Relaxed structures: GeSi5

Films of GeSi5 with (100) faces were cut to different thicknesses. Hydrogen caps every broken bond. Indices refer to the conventional cell of the ordered crystal (I-4m2). On the cubic axes of the simpler crystal in which Si and Ge aren't told apart, (100) is of the type {110}. The in-plane lattice was held at the bulk's, and all atoms relaxed.

The (100) surface of GeSi5 (I-4m2), 3.9 Å film, hydrogen-capped, relaxed in PBE (GPAW):
24
Lattice="16.5452 0 0 0 3.9043 0 0 0 17.4736" pbc="T T F"
H 6.025 0 6.524
H 3.625 1.952 6.543
H 9.166 1.952 6.485
H 0.531 0 6.56
H 11.556 0 6.586
H 14.641 1.952 6.6
Si 1.423 0 7.772
Si 6.882 0 7.761
Si 12.428 0 7.813
Si 2.749 1.952 7.769
Ge 8.267 1.952 7.765
Si 13.757 1.952 7.82
Si 5.485 0 9.654
Si 11.022 0 9.705
Ge 16.54 0 9.708
Si 4.156 1.952 9.66
Si 9.696 1.952 9.701
Si 15.155 1.952 9.712
H 6.369 0 10.873
H 11.898 0 10.93
H 3.283 1.952 10.888
H 8.803 1.952 10.914
H 14.298 1.952 10.949
H 0.893 0 10.988

The (100) surface of GeSi5 (I-4m2), 5.9 Å film, hydrogen-capped, relaxed in PBE (GPAW):
30
Lattice="16.5452 0 0 0 3.9043 0 0 0 19.4258" pbc="T T F"
H 0.56 0 6.533
H 9.127 1.952 6.481
H 5.996 0 6.568
H 11.553 0 6.573
H 3.66 1.952 6.574
H 14.645 1.952 6.573
Si 1.432 0 7.761
Si 6.863 0 7.8
Si 12.432 0 7.797
Si 2.761 1.952 7.784
Ge 8.253 1.952 7.78
Si 13.765 1.952 7.797
Ge 0.01 0 9.713
Si 5.484 0 9.713
Si 11.049 0 9.713
Si 4.128 1.952 9.713
Si 9.7 1.952 9.713
Si 15.139 1.952 9.713
Si 6.863 0 11.626
Si 12.432 0 11.629
Si 2.761 1.952 11.642
Ge 8.253 1.952 11.645
Si 13.765 1.952 11.629
Si 1.432 0 11.665
H 0.56 0 12.893
H 5.996 0 12.858
H 11.553 0 12.853
H 3.66 1.952 12.852
H 9.127 1.952 12.944
H 14.645 1.952 12.853

The (100) surface of GeSi5 (I-4m2), 7.8 Å film, hydrogen-capped, relaxed in PBE (GPAW):
36
Lattice="16.5452 0 0 0 3.9043 0 0 0 21.378" pbc="T T F"
H 0.574 0 6.532
H 9.107 1.952 6.458
H 5.976 0 6.573
H 11.563 0 6.569
H 3.665 1.952 6.589
H 14.657 1.952 6.584
Si 1.437 0 7.767
Si 6.853 0 7.798
Si 12.437 0 7.796
Si 2.766 1.952 7.8
Ge 8.242 1.952 7.764
Si 13.769 1.952 7.802
Ge 0.009 0 9.718
Si 5.491 0 9.726
Si 11.044 0 9.706
Si 4.132 1.952 9.732
Si 9.694 1.952 9.693
Si 15.135 1.952 9.726
Si 12.405 0 11.646
Si 1.421 0 11.685
Si 6.862 0 11.652
Si 2.772 1.952 11.672
Ge 8.282 1.952 11.66
Si 13.764 1.952 11.652
Si 5.496 0 13.576
Si 11.039 0 13.578
Ge 16.515 0 13.614
Si 4.165 1.952 13.582
Si 9.71 1.952 13.611
Si 15.125 1.952 13.58
H 6.384 0 14.794
H 11.938 0 14.789
H 3.29 1.952 14.809
H 8.847 1.952 14.846
H 14.249 1.952 14.805
H 0.834 0 14.92
